Relaxed structures: Ba5In2Sn

One point defect at a time was put into Ba5In2Sn: Sn-on-In antisite (site 1 of 2); In-on-Sn antisite. The perfect cell has 32 atoms. Its lattice was held, and the atoms relaxed.

A neutral Sn-on-In antisite (site 1 of 2) in Ba5In2Sn (Fmmm), 32-atom cell, relaxed in r2SCAN:
{"group": "Cmm2", "cell": {"a": 12.74, "b": 17.537, "c": 12.74}, "sites": [["Ba", "4d", 0.2468, 0, 0.0024], ["Ba", "4d", 0.2489, 0, 0.5], ["Ba", "4e", 0, 0.1466, 0.5688], ["Ba", "4e", 0, 0.1474, 0.9286], ["Ba", "4e", 0, 0.3537, 0.0682], ["Ba", "4e", 0, 0.356, 0.4334], ["Ba", "8f", 0.1777, 0.3565, 0.75], ["Ba", "8f", 0.1805, 0.1466, 0.2499], ["In", "2a", 0, 0, 0.1377], ["In", "2a", 0, 0, 0.3602], ["In", "2b", 0, 0.5, 0.8655], ["In", "4d", 0.1114, 0, 0.7497], ["In", "4d", 0.1117, 0.5, 0.2497], ["Sn", "2b", 0, 0.5, 0.6351], ["Sn", "4c", 0.25, 0.25, 0.0005], ["Sn", "4c", 0.25, 0.25, 0.4999]]}

A neutral Sn-on-In antisite (site 1 of 2) in Ba5In2Sn (Fmmm), 32-atom cell, relaxed in PBEsol:
{"group": "Cmm2", "cell": {"a": 12.456, "b": 17.189, "c": 12.457}, "sites": [["Ba", "4d", 0.2473, 0, 0.0025], ["Ba", "4d", 0.2491, 0, 0.5001], ["Ba", "4e", 0, 0.1486, 0.5705], ["Ba", "4e", 0, 0.1492, 0.9263], ["Ba", "4e", 0, 0.3515, 0.0707], ["Ba", "4e", 0, 0.3539, 0.4314], ["Ba", "8f", 0.1763, 0.354, 0.7496], ["Ba", "8f", 0.1785, 0.1487, 0.2499], ["In", "2a", 0, 0, 0.1354], ["In", "2a", 0, 0, 0.3627], ["In", "2b", 0, 0.5, 0.8672], ["In", "4d", 0.1139, 0, 0.75], ["In", "4d", 0.1142, 0.5, 0.2499], ["Sn", "2b", 0, 0.5, 0.6343], ["Sn", "4c", 0.25, 0.25, 0.0001], ["Sn", "4c", 0.25, 0.25, 0.5]]}

A neutral In-on-Sn antisite in Ba5In2Sn (Fmmm), 32-atom cell, relaxed in r2SCAN:
{"group": "C222", "cell": {"a": 12.74, "b": 17.537, "c": 12.74}, "sites": [["Ba", "4g", 0, 0.2283, 0], ["Ba", "4h", 0, 0.2422, 0.5], ["Ba", "8l", 0.0626, 0.3919, 0.2448], ["Ba", "8l", 0.0746, 0.1006, 0.2522], ["Ba", "8l", 0.2428, 0.3953, 0.9309], ["Ba", "8l", 0.2488, 0.3955, 0.5686], ["In", "2c", 0, 0.5, 0.5], ["In", "4k", 0.25, 0.25, 0.1382], ["In", "4k", 0.25, 0.25, 0.3606], ["In", "8l", 0.1388, 0.2437, 0.7505], ["Sn", "2a", 0, 0, 0], ["Sn", "2b", 0, 0.5, 0], ["Sn", "2d", 0, 0, 0.5]]}

A neutral In-on-Sn antisite in Ba5In2Sn (Fmmm), 32-atom cell, relaxed in PBEsol:
{"group": "C222", "cell": {"a": 12.456, "b": 17.189, "c": 12.457}, "sites": [["Ba", "4g", 0, 0.2249, 0], ["Ba", "4h", 0, 0.2302, 0.5], ["Ba", "8l", 0.0624, 0.3925, 0.2456], ["Ba", "8l", 0.0798, 0.0967, 0.2508], ["Ba", "8l", 0.2417, 0.3971, 0.9292], ["Ba", "8l", 0.2445, 0.3975, 0.5718], ["In", "2c", 0, 0.5, 0.5], ["In", "4k", 0.25, 0.25, 0.1359], ["In", "4k", 0.25, 0.25, 0.364], ["In", "8l", 0.136, 0.2414, 0.7502], ["Sn", "2a", 0, 0, 0], ["Sn", "2b", 0, 0.5, 0], ["Sn", "2d", 0, 0, 0.5]]}
